Computed properties of AuAlTe2 (R3m)

The starting structure is that of CdTe (F-43m), with Cd replaced by equal parts of Au and Al in one ordered arrangement.

Method
PBEsol: plane-wave DFT (GPAW), gave the structure
SevenNet-0: machine-learned potential, relaxed for itself

Computing times, on virtual CPUs of a shared server
Method | k-points | One run
PBEsol (GPAW) | 10×10×10 | 6.4 min on 2 CPUs
SevenNet-0 | n/a | under 1 s on 1 CPU
One run is the wall time to compute the 4-atom cell from scratch, at fixed geometry with those k-points, plus any analysis of its bands, orbitals and charges, which differs between methods.

The density of states is a broadened average over interpolated bands, and can be 20% or more from the value at the Fermi level itself. The Fermi velocity is from interpolated bands, which at times puts it 10 to 20% too low.

Structure
The crystal is trigonal (R3m). Its primitive cell in extended XYZ format, in Å:
4
Lattice="-4.4613 0 0 2.2306 -3.8636 0 2.2306 1.2879 6.9992" pbc="T T T"
Al -2.231 -1.288 3.354
Te 0 -2.576 4.377
Te -2.231 -1.288 0.783
Au 0 0 0.235

Properties
Formation energy (eV/atom): PBEsol gives −0.165, SevenNet-0 gives −0.300
Volume per atom (Å³): PBEsol gives 30.16, SevenNet-0 gives 31.28
Bulk modulus (GPa): SevenNet-0 gives 45
Density of states at E_F (states/eV per atom): PBEsol gives 0.21
Mean Fermi velocity (10⁵ m/s): PBEsol gives 3.8

It has no band gap in PBEsol, and the states at the Fermi level are mainly Te p and Au d.

Stability
At 0 K, SevenNet-0 finds no imaginary vibration in a supercell of 16 atoms.